Computed properties of MnNiPt6 (I4/mmm)

MnNiPt6 was built from FeIrPt6 (I4/mmm) by replacing Ir by Ni, then replacing Fe by Mn.

How was it computed?
The geometry is from r2SCAN (VASP, 500 eV cutoff) under symmetry constraints. Single-point runs followed with PBEsol+SOC (VASP). Values from PBEsol (VASP) and the machine-learned potential MACE-MPA-0 follow a separate relaxation.

Computing times, on virtual CPUs of a shared Intel Xeon server
Method | k-points | One run
r2SCAN (VASP) | 9×9×9 | not given
r2SCAN (GPAW) | 9×9×9 | 36 min on 8 CPUs
PBEsol (VASP) | 9×9×9 | not given
PBEsol+SOC (VASP) | 9×9×9 | not given
v2-sregTM (VASP) | 9×9×9 | not given
MACE-MPA-0 | n/a | under 1 s on 1 CPU
PBEsol+DMFT (w2dynamics) | 10×10×10 | not given
One run is the wall time to compute the 8-atom cell from scratch, at fixed geometry with those k-points, plus any analysis of its bands, orbitals and charges, which differs between methods. DMFT's k-points and times are for primitive cells, which can have fewer atoms, and one run covers its bands and all the iterations of its loop.

r2SCAN tends to overstate a metal's moments. The formation energy's elemental references include antiferromagnetic fcc Mn. The density of states is a broadened average over interpolated bands, and can be 20% or more from the value at the Fermi level itself. The spins were started parallel, and another order may lie lower.

Where are the atoms?
The crystal is tetragonal, I4/mmm (No. 139), with a = 3.875 Å, c = 15.581 Å. Its sites are Mn 2a (0, 0, 0); Ni 2b (0, 0, 1/2); Pt 4e (0, 0, 0.2530), 8g (0, 1/2, 0.1173).

What does the calculation predict?
Formation energy (eV/atom): r2SCAN gives −0.271, PBEsol gives −0.162, MACE-MPA-0 gives −0.195
Spin moment per atom (μB): r2SCAN gives 0.79, PBEsol gives 0.59, PBEsol+SOC gives 0.62
Volume per atom (Å³): r2SCAN gives 14.63, PBEsol gives 14.13, MACE-MPA-0 gives 14.87
Bulk modulus (GPa): MACE-MPA-0 gives 243
Density of states at E_F (states/eV per atom): r2SCAN gives 0.90, PBEsol gives 1.21, PBEsol+SOC gives 1.18

It has no band gap in r2SCAN, and the states at the Fermi level are mainly Pt d. Dynamical mean-field theory (PBEsol+DMFT in w2dynamics; U = 6 eV and J = 0.76 eV on Mn d; U = 8.5 eV and J = 0.93 eV on Ni d) describes the paramagnet at 600 K. Such results depend on U and J. The paramagnet is a metal whose carriers scatter off the localised d electrons of Mn, so no mass enhancement is given. It has unscreened d moments of up to 3.9 μB.

What is known of its stability?
At 0 K, MACE-MPA-0 finds no imaginary vibration in a supercell of 32 atoms.